Relaxed structures: CsKCl2

Biaxial strain was applied to CsKCl2 in the (0001) plane. Positive strain is tensile. Indices refer to the conventional cell of the ordered crystal (R-3m). The atoms and the rest of the lattice relaxed, so that the only stress is the imposed one.

CsKCl2 (R-3m), relaxed in PBEsol (VASP):
{"group": "R-3m", "cell": {"a": 4.626, "c": 22.967}, "sites": [["Cl", "6c", 0, 0, 0.2413], ["Cs", "3a", 0, 0, 0], ["K", "3b", 0, 0, 0.5]]}

CsKCl2 (R-3m), relaxed in PBE (GPAW):
{"group": "R-3m", "cell": {"a": 4.732, "c": 23.446}, "sites": [["Cl", "6c", 0, 0, 0.2413], ["Cs", "3a", 0, 0, 0], ["K", "3b", 0, 0, 0.5]]}

CsKCl2 (R-3m), relaxed in MS2 (GPAW):
{"group": "R-3m", "cell": {"a": 4.669, "c": 23.245}, "sites": [["Cl", "6c", 0, 0, 0.2406], ["Cs", "3a", 0, 0, 0], ["K", "3b", 0, 0, 0.5]]}

CsKCl2 (R-3m), -0.5% biaxial strain in the (0001) plane, relaxed in PBEsol (VASP):
{"group": "R-3m", "cell": {"a": 4.603, "c": 23.091}, "sites": [["Cl", "6c", 0, 0, 0.2413], ["Cs", "3a", 0, 0, 0], ["K", "3b", 0, 0, 0.5]]}

CsKCl2 (R-3m), -0.5% biaxial strain in the (0001) plane, relaxed in PBE (GPAW):
{"group": "R-3m", "cell": {"a": 4.708, "c": 23.563}, "sites": [["Cl", "6c", 0, 0, 0.2413], ["Cs", "3a", 0, 0, 0], ["K", "3b", 0, 0, 0.5]]}

CsKCl2 (R-3m), -0.5% biaxial strain in the (0001) plane, relaxed in MS2 (GPAW):
{"group": "R-3m", "cell": {"a": 4.646, "c": 23.369}, "sites": [["Cl", "6c", 0, 0, 0.2407], ["Cs", "3a", 0, 0, 0], ["K", "3b", 0, 0, 0.5]]}

CsKCl2 (R-3m), +0.5% biaxial strain in the (0001) plane, relaxed in PBEsol (VASP):
{"group": "R-3m", "cell": {"a": 4.649, "c": 22.841}, "sites": [["Cl", "6c", 0, 0, 0.2413], ["Cs", "3a", 0, 0, 0], ["K", "3b", 0, 0, 0.5]]}

CsKCl2 (R-3m), +0.5% biaxial strain in the (0001) plane, relaxed in PBE (GPAW):
{"group": "R-3m", "cell": {"a": 4.756, "c": 23.332}, "sites": [["Cl", "6c", 0, 0, 0.2413], ["Cs", "3a", 0, 0, 0], ["K", "3b", 0, 0, 0.5]]}

CsKCl2 (R-3m), +0.5% biaxial strain in the (0001) plane, relaxed in MS2 (GPAW):
{"group": "R-3m", "cell": {"a": 4.692, "c": 23.117}, "sites": [["Cl", "6c", 0, 0, 0.2406], ["Cs", "3a", 0, 0, 0], ["K", "3b", 0, 0, 0.5]]}

CsKCl2 (R-3m), +1% biaxial strain in the (0001) plane, relaxed in PBEsol (VASP):
{"group": "R-3m", "cell": {"a": 4.673, "c": 22.714}, "sites": [["Cl", "6c", 0, 0, 0.2413], ["Cs", "3a", 0, 0, 0], ["K", "3b", 0, 0, 0.5]]}

CsKCl2 (R-3m), +1% biaxial strain in the (0001) plane, relaxed in PBE (GPAW):
{"group": "R-3m", "cell": {"a": 4.779, "c": 23.214}, "sites": [["Cl", "6c", 0, 0, 0.2413], ["Cs", "3a", 0, 0, 0], ["K", "3b", 0, 0, 0.5]]}

CsKCl2 (R-3m), +1% biaxial strain in the (0001) plane, relaxed in MS2 (GPAW):
{"group": "R-3m", "cell": {"a": 4.716, "c": 22.99}, "sites": [["Cl", "6c", 0, 0, 0.2406], ["Cs", "3a", 0, 0, 0], ["K", "3b", 0, 0, 0.5]]}

CsKCl2 (R-3m), +1% biaxial strain in the (0001) plane, other dimensions held, relaxed in PBEsol (VASP):
{"group": "R-3m", "cell": {"a": 4.673, "c": 22.967}, "sites": [["Cl", "6c", 0, 0, 0.2415], ["Cs", "3a", 0, 0, 0], ["K", "3b", 0, 0, 0.5]]}

CsKCl2 (R-3m), +1% biaxial strain in the (0001) plane, other dimensions held, relaxed in PBE (GPAW):
{"group": "R-3m", "cell": {"a": 4.779, "c": 23.446}, "sites": [["Cl", "6c", 0, 0, 0.2415], ["Cs", "3a", 0, 0, 0], ["K", "3b", 0, 0, 0.5]]}

CsKCl2 (R-3m), +1% biaxial strain in the (0001) plane, other dimensions held, relaxed in MS2 (GPAW):
{"group": "R-3m", "cell": {"a": 4.716, "c": 23.248}, "sites": [["Cl", "6c", 0, 0, 0.2408], ["Cs", "3a", 0, 0, 0], ["K", "3b", 0, 0, 0.5]]}
